Relaxed structures: LaTaN2O

In LaTaN2O, every La atom was replaced by Y or Lu. Each began in the structure of LaTaN2O, and the atoms and the lattice relaxed within its symmetry.

LuTaN2O (P21/c), held on the lattice of LaTaN2O, relaxed in PBEsol (VASP):
{"group": "P2_1/c", "cell": {"a": 5.656, "b": 5.624, "c": 8.158, "beta": 90.05}, "sites": [["Lu", "4e", 0.2002, 0.7298, 0.4929], ["N", "4e", 0.2105, 0.1756, 0.002], ["N", "4e", 0.4266, 0.579, 0.7818], ["O", "4e", 0.0709, 0.5664, 0.214], ["Ta", "4e", 0.2753, 0.2371, 0.2446]]}
